Relaxed structures: Ag6STeI2

A uniaxial stress strained Ag6STeI2 along [001]. Positive strain is tensile. Indices refer to the conventional cell of the ordered crystal (C2). The atoms and the rest of the lattice relaxed, so that the only stress is the imposed one.

Ag6STeI2 (C2), -0.75% uniaxial strain along [001], relaxed in PBE (VASP):
{"group": "C2", "cell": {"a": 7.174, "b": 7.394, "c": 10.135, "beta": 91.57}, "sites": [["Ag", "4c", 0.0013, 0.1137, 0.2722], ["Ag", "4c", 0.1844, 0.704, 0.0791], ["Ag", "4c", 0.2123, 0.6819, 0.4886], ["I", "4c", 0.0226, 0.5058, 0.7305], ["S", "2b", 0, 0.9707, 0.5], ["Te", "2a", 0, 0.0184, 0]]}

Ag6STeI2 (C2), -1.5% uniaxial strain along [001], relaxed in PBE (VASP):
{"group": "C2", "cell": {"a": 7.204, "b": 7.416, "c": 10.059, "beta": 91.68}, "sites": [["Ag", "4c", 0.0007, 0.116, 0.7272], ["Ag", "4c", 0.1847, 0.7028, 0.0771], ["Ag", "4c", 0.2129, 0.6816, 0.49], ["I", "4c", 0.0218, 0.5062, 0.7308], ["S", "2b", 0, 0.9694, 0.5], ["Te", "2a", 0, 0.0173, 0]]}

Ag6STeI2 (C2), -2.25% uniaxial strain along [001], relaxed in PBE (VASP):
{"group": "C2", "cell": {"a": 7.237, "b": 7.436, "c": 9.982, "beta": 91.81}, "sites": [["Ag", "4c", 0.0033, 0.1182, 0.7268], ["Ag", "4c", 0.1851, 0.7015, 0.0747], ["Ag", "4c", 0.2135, 0.6814, 0.4922], ["I", "4c", 0.0204, 0.5066, 0.7311], ["S", "2b", 0, 0.9684, 0.5], ["Te", "2a", 0, 0.0162, 0]]}

Ag6STeI2 (C2), -2.25% uniaxial strain along [001], other dimensions held, relaxed in PBE (VASP):
{"group": "C2", "cell": {"a": 7.143, "b": 7.372, "c": 9.982, "beta": 91.39}, "sites": [["Ag", "4c", 0.0043, 0.1154, 0.2728], ["Ag", "4c", 0.1845, 0.7041, 0.0789], ["Ag", "4c", 0.2157, 0.6827, 0.487], ["I", "4c", 0.0254, 0.5057, 0.7308], ["S", "2b", 0, 0.9661, 0.5], ["Te", "2a", 0, 0.0181, 0]]}
